Computed properties of LaPd3N2I2 (Cc)

LaPd3N2I2 was derived from YPd3N2I2 (Cc; itself made from YPd3S4 by substitution) by replacing Y by La.

How was it computed?
The geometry is from PBE (VASP, 520 eV cutoff) under symmetry constraints. Values from r2SCAN (our DFT code) and PBEsol (our DFT code) follow a separate relaxation.

Computing times, on virtual CPUs of a shared Intel Xeon (Granite Rapids) server
Method | k-points | One run
PBE (VASP) | 4×4×5 | not given
PBEsol (our DFT code) | 4×4×5 | 97 s on 1 CPU
r2SCAN (our DFT code) | 4×4×5 | 1.7 min on 4 CPUs
One run is the wall time to compute the 16-atom cell from scratch, at fixed geometry with those k-points, plus any analysis of its bands, orbitals and charges, which differs between methods.

The density of states is a broadened average over interpolated bands, and can be 20% or more from the value at the Fermi level itself. The formation energy's elemental references include the I2 molecule.

Where are the atoms?
{"space_group": "Cc (No. 9)", "abc_angstrom": [11.632, 11.668, 5.903], "angles": [90, 104.41, 90], "sites": [["N", "4a", 0.3784, 0.0432, 0.778], ["N", "4a", 0.4435, 0.1962, 0.224], ["La", "4a", 0.263, 0.1176, 0.0276], ["Pd", "4a", 0.0175, 0.3434, 0.4672], ["Pd", "4a", 0.4436, 0.0921, 0.4997], ["Pd", "4a", 0.4944, 0.3584, 0.2509], ["I", "4a", 0.1963, 0.3694, 0.2531], ["I", "4a", 0.0133, 0.0906, 0.2495]]}

What does the calculation predict?
Property | Method and value
Formation energy (eV/atom) | PBE gives −0.229, r2SCAN gives −0.299, PBEsol gives −0.276
Volume per atom (Å³) | PBE gives 24.25, r2SCAN gives 23.70, PBEsol gives 22.70
Density of states within 0.4 eV of E_F (states/eV per atom) | PBE gives 0.39, r2SCAN gives 0.33, PBEsol gives 0.36

It has no band gap in PBE. Local-orbital BLYP in the program SIESTA disagrees on the volume per atom, giving 26.55 Å³. The machine-learned potential SevenNet-0 has no result, as it relaxes the crystal to another structure.